Hf2CoNiSi2 (R3m)

The starting structure is that of CoSi2 (Fm-3m), with half of the Si replaced by Hf and half of the Co replaced by Ni in one ordered arrangement.

PBEsol: plane-wave DFT (Quantum ESPRESSO), gave the structure
PET-OMat-S: machine-learned potential, relaxed for itself
revTPSS: meta-GGA DFT (VASP), at the PBEsol geometry
LDA: plane-wave DFT (VASP), at the PBEsol geometry

Computing times, on virtual CPUs of a shared Intel Xeon server
Method | k-points | One run
PBEsol (Quantum ESPRESSO) | 10×10×10 | 4.5 min on 8 CPUs
LDA (VASP) | 10×10×10 | not given
revTPSS (VASP) | 10×10×10 | not given
PET-OMat-S | n/a | under 1 s on 1 CPU
One run is the wall time to compute the 6-atom cell from scratch, at fixed geometry with those k-points, plus any analysis of its bands, orbitals and charges, which differs between methods.

The density of states is a broadened average over interpolated bands, and can be 20% or more from the value at the Fermi level itself. The spins were started parallel, and another order may lie lower.

data_Hf2CoNiSi2
_symmetry_space_group_name_H-M 'R3m'
_symmetry_Int_Tables_number 160
_cell_length_a 4.053
_cell_length_b 4.053
_cell_length_c 19.802
_cell_angle_alpha 90
_cell_angle_beta 90
_cell_angle_gamma 120
loop_
_atom_site_label
_atom_site_fract_x
_atom_site_fract_y
_atom_site_fract_z
Si1 0 0 0.6244
Si2 0 0 0.1253
Co1 0 0 0.5005
Ni1 0 0 0.0003
Hf1 0 0 0.874
Hf2 0 0 0.3754

At 0 K, PET-OMat-S finds no imaginary vibration in a supercell of 24 atoms.

Property | Method and value
Formation energy (eV/atom) | PBEsol gives −0.715, PET-OMat-S gives −0.711
Spin moment per atom (μB) | PBEsol gives 0.10, revTPSS gives 0.15, LDA gives 0.00
Volume per atom (Å³) | PBEsol gives 15.65, PET-OMat-S gives 16.06
Bulk modulus (GPa) | PET-OMat-S gives 152
Density of states at E_F (states/eV per atom) | PBEsol gives 1.24, revTPSS gives 1.05, LDA gives 1.37

It has no band gap in PBEsol.